Ni3Cu3Sb2 (Pmm2)

Ni3Cu3Sb2 was derived from Ag3Cu3Sn2 (Pmm2; itself made from Cu3Sn by substitution) by replacing Sn by Sb, then replacing Ag by Ni.

We optimised the atoms and lattice with plane-wave LDA in VASP, keeping the symmetry. For comparison we relaxed it with the machine-learned potential PET-OMat-S.

Computing times, on virtual CPUs of a shared server
Method | k-points | One run
LDA (VASP) | 9×7×7 | 2.4 min on 2 CPUs
LAK (VASP) | 9×7×7 | 8.3 min on 4 CPUs
PET-OMat-S | n/a | under 1 s on 1 CPU
One run is the wall time to compute the 8-atom cell from scratch, at fixed geometry with those k-points, plus any analysis of its bands, orbitals and charges, which differs between methods.

The density of states is a broadened average over interpolated bands, and can be 20% or more from the value at the Fermi level itself. The properties listed below are for a state with no moment on Ni.

data_Ni3Cu3Sb2
_symmetry_space_group_name_H-M 'Pmm2'
_symmetry_Int_Tables_number 25
_cell_length_a 4.233
_cell_length_b 5.317
_cell_length_c 4.564
_cell_angle_alpha 90
_cell_angle_beta 90
_cell_angle_gamma 90
loop_
_atom_site_label
_atom_site_fract_x
_atom_site_fract_y
_atom_site_fract_z
Cu1 0.5 0 0.3071
Cu2 0 0.2555 0.1575
Ni1 0.5 0.2505 0.8414
Ni2 0 0.5 0.6707
Sb1 0.5 0.5 0.3462
Sb2 0 0 0.6782

Property | Method and value
Formation energy (eV/atom) | LDA gives −0.059, PET-OMat-S gives −0.027
Volume per atom (Å³) | LDA gives 12.84, PET-OMat-S gives 13.70
Bulk modulus (GPa) | PET-OMat-S gives 133
Density of states at E_F (states/eV per atom) | LDA gives 0.52

It has no band gap in LDA, and the states at the Fermi level are mainly Ni d.

At 0 K, PET-OMat-S finds no imaginary vibration in a supercell of 64 atoms.